Relaxed structures: KI

In KI, a fraction x of the I atoms was replaced by F. Every composition used one cell of 8 atoms with 4 of these sites, and the atoms and the lattice relaxed.

K4I3F (Pm-3m), unstable to distortion according to a learned potential, relaxed in PBEsol (VASP):
{"group": "Pm-3m", "cell": {"a": 6.802}, "sites": [["F", "1b", 0.5, 0.5, 0.5], ["I", "3d", 0, 0, 0.5], ["K", "1a", 0, 0, 0], ["K", "3c", 0, 0.5, 0.5]]}

K4I3F (Pm-3m), unstable to distortion according to a learned potential, relaxed in PBE (Quantum ESPRESSO):
{"group": "Pm-3m", "cell": {"a": 6.947}, "sites": [["F", "1b", 0.5, 0.5, 0.5], ["I", "3d", 0, 0, 0.5], ["K", "1a", 0, 0, 0], ["K", "3c", 0, 0.5, 0.5]]}

K4I3F (Pm-3m), unstable to distortion according to a learned potential, relaxed in PBE+D3(BJ) (SIESTA):
{"group": "Pm-3m", "cell": {"a": 6.799}, "sites": [["F", "1b", 0.5, 0.5, 0.5], ["I", "3d", 0, 0, 0.5], ["K", "1a", 0, 0, 0], ["K", "3c", 0, 0.5, 0.5]]}

K2IF (P4/mmm), relaxed in PBEsol (VASP):
{"group": "P4/mmm", "cell": {"a": 4.605, "c": 6.516}, "sites": [["F", "1b", 0, 0, 0.5], ["I", "1c", 0.5, 0.5, 0], ["K", "1a", 0, 0, 0], ["K", "1d", 0.5, 0.5, 0.5]]}

K2IF (P4/mmm), relaxed in PBE (Quantum ESPRESSO):
{"group": "P4/mmm", "cell": {"a": 4.698, "c": 6.632}, "sites": [["F", "1b", 0, 0, 0.5], ["I", "1c", 0.5, 0.5, 0], ["K", "1a", 0, 0, 0], ["K", "1d", 0.5, 0.5, 0.5]]}

K2IF (P4/mmm), relaxed in PBE+D3(BJ) (SIESTA):
{"group": "P4/mmm", "cell": {"a": 4.605, "c": 6.525}, "sites": [["F", "1b", 0, 0, 0.5], ["I", "1c", 0.5, 0.5, 0], ["K", "1a", 0, 0, 0], ["K", "1d", 0.5, 0.5, 0.5]]}

K4IF3 (Pm-3m), unstable to distortion according to a learned potential, relaxed in PBE (Quantum ESPRESSO):
{"group": "Pm-3m", "cell": {"a": 6.195}, "sites": [["F", "3c", 0, 0.5, 0.5], ["I", "1a", 0, 0, 0], ["K", "1b", 0.5, 0.5, 0.5], ["K", "3d", 0, 0, 0.5]]}

K4IF3 (Pm-3m), unstable to distortion according to a learned potential, relaxed in PBE+D3(BJ) (SIESTA):
{"group": "Pm-3m", "cell": {"a": 6.099}, "sites": [["F", "3c", 0, 0.5, 0.5], ["I", "1a", 0, 0, 0], ["K", "1b", 0.5, 0.5, 0.5], ["K", "3d", 0, 0, 0.5]]}
